Computed properties of Zn2SeTe (P2)

The starting structure is that of ZnTe (P3_121), with half of the Te replaced by Se in one ordered arrangement.

Method
The geometry is from PBEsol (VASP, 450 eV cutoff) under symmetry constraints. Single-point runs followed with the hybrid HSE06@PBE (GPAW). Values from the machine-learned potential MACE-MPA-0 follow a separate relaxation.

Computing times, on virtual CPUs of a shared server
Method | k-points | One run
PBEsol (VASP) | 5×8×4 | not given
GLLB-SC (GPAW) | 5×8×4 | 5.4 min on 4 CPUs
HSE06@PBE (GPAW) | 3×5×2 | 8.2 min on 4 CPUs
MACE-MPA-0 | n/a | under 1 s on 1 CPU
One run is the wall time to compute the 12-atom cell from scratch, at fixed geometry with those k-points, plus any analysis of its bands, orbitals and charges, which differs between methods.

Spin-orbit coupling is left out of the properties listed below, though the crystal holds Te.

Properties
Property | Method and value
Band gap (eV) | PBEsol gives 0.42, HSE06@PBE gives 1.28
Formation energy (eV/atom) | PBEsol gives −0.378, MACE-MPA-0 gives −0.426
Volume per atom (Å³) | PBEsol gives 22.62, MACE-MPA-0 gives 24.00
Bulk modulus (GPa) | MACE-MPA-0 gives 58
Harmonic-mean electron mass (m_e) | PBEsol gives 0.059
Harmonic-mean hole mass (m_e) | PBEsol gives 0.11

In PBEsol the gap is direct; the valence edge is mainly Te p and Se p; the conduction edge is mainly Zn s and Te s. The force field Stillinger-Weber disagrees on the bulk modulus, giving 93 GPa.

Stability
At 0 K, MACE-MPA-0 finds no imaginary vibration in a supercell of 24 atoms.

Structure
The crystal is monoclinic (P2). Its primitive cell in POSCAR format:
Zn2SeTe
1.0
-7.1159 0 -0.0114
0 -4.1087 0
0.0148 0 9.2829
Zn Se Te
6 3 3
Direct
0 0.545 0.5
0.7598 0.2631 0.1769
0.7612 0.7377 0.8439
0.5 0.9574 0.5
0.2388 0.7377 0.1561
0.2402 0.2631 0.8231
0 0.4832 0
0.7536 0.7574 0.3323
0.2464 0.7574 0.6677
0.7551 0.2423 0.6649
0.5 0.0135 0
0.2449 0.2423 0.3351